Computed properties of AgHg2InSe2S2 (Pc)

AgHg2InSe2S2 was derived from AgHg2InS4 (I-42m) by replacing 50% of the S by Se in an ordered pattern, then rearranging the Se and S atoms into a pattern of space group Pc.

Method
r2SCAN: meta-GGA DFT (VASP), gave the structure
HSE06: hybrid DFT (VASP), at the r2SCAN geometry
PBEsol: plane-wave DFT (VASP), relaxed for itself

Computing times, on virtual CPUs of a shared Intel Xeon server
Method | k-points | One run
r2SCAN (VASP) | 4×4×3 | not given
r2SCAN (GPAW) | 4×4×3 | 21 min on 8 CPUs
PBEsol (VASP) | 4×4×3 | not given
HSE06 (VASP) | 2×2×2 | not given
One run is the wall time to compute the 16-atom cell from scratch, at fixed geometry with those k-points, plus any analysis of its bands, orbitals and charges, which differs between methods.

Spin-orbit coupling is left out of the properties listed below, though the crystal holds Hg. The formation energy's elemental references include the S8 molecule.

Properties
Band gap (eV): r2SCAN gives 0.07, HSE06 gives 0.67, PBEsol gives 0.00
Formation energy (eV/atom): r2SCAN gives −0.383, PBEsol gives −0.291
Volume per atom (Å³): r2SCAN gives 27.02, PBEsol gives 26.33

The r2SCAN gap is so narrow that the bands may be crossed or inverted.

Stability
At 0 K, the machine-learned potential PET-OMat-S finds no imaginary vibration at the zone centre.

Structure
The crystal is monoclinic (Pc). Its primitive cell in POSCAR format:
AgHg2InSe2S2
1.0
-3.0063 3.0063 -5.9097
3.037 -3.037 -5.9405
-6.0366 -6.0366 0
Se S Ag In Hg
4 4 2 2 4
Direct
0.3658 0.8693 0.0035
0.8658 0.3693 0.4965
0.8868 0.8744 0.7523
0.3868 0.3744 0.7477
0.3841 0.3724 0.2413
0.8655 0.3823 0.006
0.3655 0.8823 0.494
0.8841 0.8724 0.2587
0.9777 0.0214 0.0161
0.4777 0.5214 0.4839
0.505 0.4955 0.0035
0.005 0.9955 0.4965
0.5024 0.9868 0.7451
0.0127 0.4979 0.2497
0.0024 0.4868 0.7549
0.5127 0.9979 0.2503